Relaxed structures: Cu2GaInO4

One point defect at a time was put into Cu2GaInO4: In vacancy; Cu vacancy; Ga-on-Cu antisite. The perfect cell has 32 atoms. Its lattice was held, and the atoms relaxed.

A neutral Cu vacancy in Cu2GaInO4 (P-3m1), 32-atom cell, relaxed in PBEsol (VASP):
{"group": "P3m1", "cell": {"a": 6.275, "c": 11.544}, "sites": [["Cu", "1b", "1/3", "2/3", 0.2414], ["Cu", "3d", 0.3544, 0.1772, 0.2417], ["Cu", "3d", 0.5001, 0.0003, 0.7583], ["Ga", "1c", "2/3", "1/3", 0.0003], ["Ga", "3d", 0.1633, 0.3265, 0.9971], ["In", "1c", "2/3", "1/3", 0.502], ["In", "3d", 0.1646, 0.3291, 0.5015], ["O", "1a", 0, 0, 0.595], ["O", "1a", 0, 0, 0.9242], ["O", "1b", "1/3", "2/3", 0.082], ["O", "1b", "1/3", "2/3", 0.401], ["O", "3d", 0.0003, 0.5001, 0.6008], ["O", "3d", 0.3393, 0.1697, 0.3986], ["O", "3d", 0.3421, 0.171, 0.0844], ["O", "3d", 0.5003, 0.0006, 0.9161]]}
